Relaxed structures: Hf3Co3Ga

One point defect at a time was put into Hf3Co3Ga: Co vacancy (9-fold site); Hf-on-Ga antisite; Hf vacancy (6-fold site). The perfect cell has 42 atoms. Its lattice was held, and the atoms relaxed.

Hf3Co3Ga (Cmcm), relaxed in r2SCAN:
{"group": "Cmcm", "cell": {"a": 3.952, "b": 9.082, "c": 12.057}, "sites": [["Co", "4c", 0, 0.2603, 0.75], ["Co", "8f", 0, 0.4094, 0.5938], ["Ga", "4a", 0, 0, 0], ["Hf", "4c", 0, 0.013, 0.25], ["Hf", "8f", 0, 0.2976, 0.1061]]}

Hf3Co3Ga (Cmcm), relaxed in PBEsol:
{"group": "Cmcm", "cell": {"a": 3.913, "b": 9.064, "c": 12.004}, "sites": [["Co", "4c", 0, 0.26, 0.75], ["Co", "8f", 0, 0.4102, 0.5942], ["Ga", "4a", 0, 0, 0], ["Hf", "4c", 0, 0.0136, 0.25], ["Hf", "8f", 0, 0.2972, 0.1062]]}

A neutral Co vacancy (9-fold site) in Hf3Co3Ga (Cmcm), 42-atom cell, relaxed in r2SCAN:
{"group": "Amm2", "cell": {"a": 12.057, "b": 11.857, "c": 9.082}, "sites": [["Co", "2b", 0.5, 0, 0.599], ["Co", "4c", 0.1369, 0, 0.9283], ["Co", "4c", 0.3395, 0, 0.7476], ["Co", "4d", 0, 0.1677, 0.5705], ["Co", "4e", 0.5, 0.1668, 0.0953], ["Co", "8f", 0.1575, 0.1656, 0.4219], ["Co", "8f", 0.344, 0.168, 0.2411], ["Ga", "4c", 0.2467, 0, 0.3256], ["Ga", "8f", 0.2484, 0.166, 0.8352], ["Hf", "2a", 0, 0, 0.3457], ["Hf", "2b", 0.5, 0, 0.3229], ["Hf", "4c", 0.1407, 0, 0.6315], ["Hf", "4c", 0.3547, 0, 0.0377], ["Hf", "4d", 0, 0.1734, 0.8446], ["Hf", "4e", 0.5, 0.166, 0.8231], ["Hf", "8f", 0.1466, 0.1688, 0.1281], ["Hf", "8f", 0.3556, 0.1644, 0.5364]]}

A neutral Co vacancy (9-fold site) in Hf3Co3Ga (Cmcm), 42-atom cell, relaxed in PBEsol:
{"group": "Amm2", "cell": {"a": 12.004, "b": 11.738, "c": 9.064}, "sites": [["Co", "2b", 0.5, 0, 0.5974], ["Co", "4c", 0.1343, 0, 0.9281], ["Co", "4c", 0.341, 0, 0.7477], ["Co", "4d", 0, 0.1674, 0.5705], ["Co", "4e", 0.5, 0.1668, 0.0952], ["Co", "8f", 0.157, 0.1655, 0.4218], ["Co", "8f", 0.344, 0.1682, 0.2422], ["Ga", "4c", 0.2472, 0, 0.3263], ["Ga", "8f", 0.2476, 0.1653, 0.8354], ["Hf", "2a", 0, 0, 0.3453], ["Hf", "2b", 0.5, 0, 0.3222], ["Hf", "4c", 0.1411, 0, 0.6312], ["Hf", "4c", 0.3546, 0, 0.0378], ["Hf", "4d", 0, 0.1741, 0.8445], ["Hf", "4e", 0.5, 0.166, 0.8222], ["Hf", "8f", 0.1457, 0.168, 0.1278], ["Hf", "8f", 0.3556, 0.1649, 0.5365]]}

A neutral Hf-on-Ga antisite in Hf3Co3Ga (Cmcm), 42-atom cell, relaxed in r2SCAN:
{"group": "C2/m", "cell": {"a": 9.082, "b": 11.857, "c": 12.057, "beta": 90.0}, "sites": [["Co", "4i", 0.0894, 0.5, 0.4057], ["Co", "4i", 0.0929, 0.5, 0.0942], ["Co", "4i", 0.2406, 0.5, 0.2496], ["Co", "8j", 0.091, 0.167, 0.4075], ["Co", "8j", 0.0914, 0.1692, 0.0937], ["Co", "8j", 0.2387, 0.1662, 0.2506], ["Ga", "2c", 0, 0, 0.5], ["Ga", "4g", 0, 0.3338, 0], ["Ga", "4h", 0, 0.3337, 0.5], ["Hf", "2a", 0, 0, 0], ["Hf", "4i", 0.0137, 0, 0.2555], ["Hf", "4i", 0.1958, 0.5, 0.89], ["Hf", "4i", 0.2029, 0.5, 0.6046], ["Hf", "8j", 0.0123, 0.3351, 0.2529], ["Hf", "8j", 0.2031, 0.1672, 0.6057], ["Hf", "8j", 0.2055, 0.1704, 0.8902]]}

A neutral Hf-on-Ga antisite in Hf3Co3Ga (Cmcm), 42-atom cell, relaxed in PBEsol:
{"group": "C2/m", "cell": {"a": 9.064, "b": 11.738, "c": 12.004, "beta": 90.0}, "sites": [["Co", "4i", 0.0887, 0.5, 0.4055], ["Co", "4i", 0.0917, 0.5, 0.095], ["Co", "4i", 0.2401, 0.5, 0.2503], ["Co", "8j", 0.09, 0.167, 0.4069], ["Co", "8j", 0.0902, 0.1695, 0.0943], ["Co", "8j", 0.2386, 0.1659, 0.2508], ["Ga", "2c", 0, 0, 0.5], ["Ga", "4g", 0, 0.3341, 0], ["Ga", "4h", 0, 0.3337, 0.5], ["Hf", "2a", 0, 0, 0], ["Hf", "4i", 0.0136, 0, 0.2553], ["Hf", "4i", 0.1964, 0.5, 0.8902], ["Hf", "4i", 0.2032, 0.5, 0.6047], ["Hf", "8j", 0.0124, 0.3346, 0.2527], ["Hf", "8j", 0.2035, 0.1672, 0.6056], ["Hf", "8j", 0.206, 0.1703, 0.8902]]}

A neutral Hf vacancy (6-fold site) in Hf3Co3Ga (Cmcm), 42-atom cell, relaxed in r2SCAN:
41
Lattice="5.9286 4.541 0 -5.9286 4.541 0 0 0 12.0565" pbc="T T T"
Ga -1.992 4.471 0.048
Ga 0.015 9.012 0.048
Co -3.952 5.384 1.067
Co -0.04 5.332 1.167
Co 3.992 5.332 1.167
Hf 0.068 2.717 1.282
Hf -2.044 7.258 1.282
Hf 0.014 0.102 2.964
Co -1.927 2.142 3.015
Co 1.976 2.211 3.029
Hf -1.991 4.643 2.964
Hf 1.976 4.757 2.951
Co -0.049 6.683 3.015
Hf -0.015 2.71 4.715
Hf -1.961 7.251 4.715
Hf 1.976 7.254 4.77
Co -3.952 5.366 4.862
Co 0.002 5.353 4.89
Co 3.95 5.353 4.89
Ga 0.002 0.001 6.019
Ga -1.978 4.542 6.019
Ga 1.976 4.536 6.004
Co -3.952 3.706 7.156
Co 0.002 3.715 7.156
Co 3.95 3.715 7.156
Hf -1.968 1.832 7.315
Hf 1.976 1.845 7.295
Hf -0.008 6.373 7.315
Co -0.011 2.373 9.051
Hf -2.007 4.42 9.067
Hf 1.976 4.423 9.059
Co -1.965 6.914 9.051
Co 1.976 6.891 9.059
Hf 0.031 8.961 9.067
Hf -1.974 1.838 10.807
Hf 1.976 1.827 10.782
Hf -0.003 6.379 10.807
Co -0.003 3.712 10.941
Co 3.955 3.712 10.941
Co -3.952 3.812 10.913
Ga 1.976 4.627 12.053

A neutral Hf vacancy (6-fold site) in Hf3Co3Ga (Cmcm), 42-atom cell, relaxed in PBEsol:
41
Lattice="5.8692 4.5318 0 -5.8692 4.5318 0 0 0 12.0039" pbc="T T T"
Ga 1.956 4.621 0.001
Ga -1.983 4.445 0.056
Ga 0.027 8.977 0.056
Co -3.913 5.374 1.078
Co -0.044 5.315 1.159
Co 3.957 5.315 1.159
Hf 0.059 2.706 1.279
Hf -2.016 7.238 1.279
Hf 1.956 4.75 2.941
Hf 0.016 0.11 2.962
Co -1.922 2.149 2.993
Co 1.956 2.216 3.012
Hf -1.973 4.642 2.962
Co -0.035 6.681 2.993
Hf -0.015 2.7 4.695
Hf -1.941 7.232 4.695
Hf 1.956 7.236 4.743
Co -3.913 5.351 4.844
Co 0.001 5.337 4.861
Co 3.911 5.337 4.861
Ga 0.001 0.004 5.995
Ga -1.958 4.536 5.995
Ga 1.956 4.529 5.978
Co -3.913 3.709 7.129
Co 0.002 3.715 7.128
Co 3.911 3.715 7.128
Hf -1.951 1.833 7.282
Hf 1.956 1.845 7.267
Hf -0.005 6.365 7.282
Co -0.01 2.363 9.012
Hf -1.975 4.406 9.023
Hf 1.956 4.408 9.018
Co -1.946 6.895 9.012
Co 1.956 6.875 9.014
Hf 0.019 8.938 9.023
Hf 1.956 1.823 10.737
Hf -1.951 1.833 10.76
Co -3.913 3.797 10.844
Hf -0.005 6.365 10.76
Co -0.003 3.713 10.892
Co 3.916 3.713 10.892
